Relaxed structures: FeCo4Ni3B4

In FeCo4Ni3B4, one Co atom in 12 (next to 4 B, 2 Co and 9 Ni) was replaced by Mn or Ru. All runs used one cell of 36 atoms, in which the atoms and the lattice relaxed.

FeCo4Ni3B4 (Amm2), spin-polarized, relaxed in r2SCAN:
{"group": "Amm2", "cell": {"a": 7.137, "b": 4.148, "c": 7.029}, "sites": [["B", "8f", 0.2569, 0.2417, 0.9985], ["Co", "2a", 0, 0, 0.9221], ["Co", "2b", 0.5, 0, 0.082], ["Co", "4c", 0.1618, 0, 0.2551], ["Fe", "2a", 0, 0, 0.5862], ["Ni", "2b", 0.5, 0, 0.4142], ["Ni", "4c", 0.3328, 0, 0.7457]]}

Mn substituting for Co (next to 4 B, 2 Co and 9 Ni) in FeCo4Ni3B4 (Amm2), 1 in 12, spin-polarized, relaxed in r2SCAN:
{"group": "Amm2", "cell": {"a": 7.168, "b": 12.487, "c": 7.029}, "sites": [["B", "8f", 0.25, 0.087, 0.9959], ["B", "8f", 0.2567, 0.0878, 0.499], ["B", "8f", 0.2568, 0.2482, 0.4977], ["Co", "2a", 0, 0, 0.9221], ["Co", "4c", 0.1652, 0, 0.2522], ["Co", "4d", 0, 0.1662, 0.4211], ["Co", "4e", 0.5, 0.1683, 0.5817], ["Co", "8f", 0.1609, 0.1664, 0.7528], ["Fe", "2a", 0, 0, 0.5851], ["Fe", "4d", 0, 0.167, 0.086], ["Mn", "2b", 0.5, 0, 0.092], ["Ni", "2b", 0.5, 0, 0.4235], ["Ni", "4c", 0.3316, 0, 0.75], ["Ni", "4e", 0.5, 0.1649, 0.9137], ["Ni", "8f", 0.3324, 0.1672, 0.2465]]}

Mn substituting for Co (next to 4 B, 2 Co and 9 Ni) in FeCo4Ni3B4 (Amm2), 1 in 12, spin-polarized, relaxed in PBEsol (doubtful):
{"group": "Amm2", "cell": {"a": 7.059, "b": 12.49, "c": 6.939}, "sites": [["B", "8f", 0.2473, 0.0828, 0.0017], ["B", "8f", 0.2534, 0.087, 0.4991], ["B", "8f", 0.254, 0.2476, 0.5011], ["Co", "2a", 0, 0, 0.0816], ["Co", "4c", 0.1636, 0, 0.7461], ["Co", "4d", 0, 0.1663, 0.5818], ["Co", "4e", 0.5, 0.1676, 0.4192], ["Co", "8f", 0.1615, 0.1669, 0.2481], ["Fe", "2a", 0, 0, 0.4165], ["Fe", "4d", 0, 0.1673, 0.9167], ["Mn", "2b", 0.5, 0, 0.9087], ["Ni", "2b", 0.5, 0, 0.5782], ["Ni", "4c", 0.3316, 0, 0.2504], ["Ni", "4e", 0.5, 0.1648, 0.0845], ["Ni", "8f", 0.3324, 0.1667, 0.7543]]}

Ru substituting for Co (next to 4 B, 2 Co and 9 Ni) in FeCo4Ni3B4 (Amm2), 1 in 12, spin-polarized, relaxed in r2SCAN:
{"group": "Amm2", "cell": {"a": 7.173, "b": 12.523, "c": 7.05}, "sites": [["B", "8f", 0.2524, 0.0832, 0.0044], ["B", "8f", 0.2555, 0.0868, 0.5007], ["B", "8f", 0.2556, 0.2465, 0.5013], ["Co", "2a", 0, 0, 0.0789], ["Co", "4c", 0.1602, 0, 0.7419], ["Co", "4d", 0, 0.1664, 0.5771], ["Co", "4e", 0.5, 0.1659, 0.418], ["Co", "8f", 0.1608, 0.1674, 0.2449], ["Fe", "2a", 0, 0, 0.4138], ["Fe", "4d", 0, 0.1666, 0.914], ["Ni", "2b", 0.5, 0, 0.5808], ["Ni", "4c", 0.3295, 0, 0.2577], ["Ni", "4e", 0.5, 0.1706, 0.0876], ["Ni", "8f", 0.3313, 0.1677, 0.7532], ["Ru", "2b", 0.5, 0, 0.9161]]}

Ru substituting for Co (next to 4 B, 2 Co and 9 Ni) in FeCo4Ni3B4 (Amm2), 1 in 12, spin-polarized, relaxed in PBEsol (doubtful):
{"group": "Amm2", "cell": {"a": 7.075, "b": 12.542, "c": 6.963}, "sites": [["B", "8f", 0.2466, 0.084, 0.0032], ["B", "8f", 0.2517, 0.0868, 0.4986], ["B", "8f", 0.2521, 0.2467, 0.5003], ["Co", "2a", 0, 0, 0.0815], ["Co", "4c", 0.1607, 0, 0.7423], ["Co", "4d", 0, 0.1662, 0.5821], ["Co", "4e", 0.5, 0.166, 0.4185], ["Co", "8f", 0.1609, 0.1674, 0.2473], ["Fe", "2a", 0, 0, 0.4151], ["Fe", "4d", 0, 0.1675, 0.9162], ["Ni", "2b", 0.5, 0, 0.576], ["Ni", "4c", 0.329, 0, 0.2555], ["Ni", "4e", 0.5, 0.1705, 0.0864], ["Ni", "8f", 0.3311, 0.1673, 0.753], ["Ru", "2b", 0.5, 0, 0.9157]]}
